Computed properties of Ta5Si2C7 (R3m)

Ta5Si2C7 was built from Ge5Si2C7 (R3m; itself made from C by substitution) by replacing Ge by Ta.

VASP relaxed the cell in r2SCAN+rVV10, with PBE PAW potentials (C, Si, Ta_pv), a 520 eV cutoff, Gaussian smearing of 0.1 eV.

Computing times, on virtual CPUs of a shared Intel Xeon server
Method | k-points | One run
r2SCAN+rVV10 (VASP) | 11×11×11 | 4.6 min on 16 CPUs
TM (VASP) | 11×11×11 | 61 min on 6 CPUs
One run is the wall time to compute the 14-atom cell from scratch, at fixed geometry with those k-points, plus any analysis of its bands, orbitals and charges, which differs between methods.

A machine-learned potential finds that this structure, once disturbed, distorts and gains at least 125 meV per atom. The formation energy's elemental references include diamond-cubic C. The density of states is a broadened average over interpolated bands, and can be 20% or more from the value at the Fermi level itself.

Formation energy (eV/atom): r2SCAN+rVV10 gives 0.693
Volume per atom (Å³): r2SCAN+rVV10 gives 11.98
Density of states within 0.4 eV of E_F (states/eV per atom): r2SCAN+rVV10 gives 0.57

It has no band gap in r2SCAN+rVV10, and the states at the Fermi level are mainly Ta d.

In r2SCAN+rVV10 it is unstable against its elements.

The crystal is trigonal (R3m). Its primitive cell in POSCAR format:
Ta5Si2C7
1.0
1.4134 2.4481 0
-1.4134 2.4481 0
0 -1.6321 24.2383
C Si Ta
7 2 5
Direct
0.322 0.322 0.9659
0.3013 0.3013 0.9038
0.6272 0.6272 0.8815
0.1219 0.1219 0.3657
0.4485 0.4485 0.3455
0.7446 0.7446 0.2337
0.7254 0.7254 0.1763
0.0005 0.0005 0.0015
0.4226 0.4226 0.2677
0.5968 0.5968 0.7903
0.894 0.894 0.6821
0.8555 0.8555 0.5665
0.1529 0.1529 0.4586
0.037 0.037 0.1109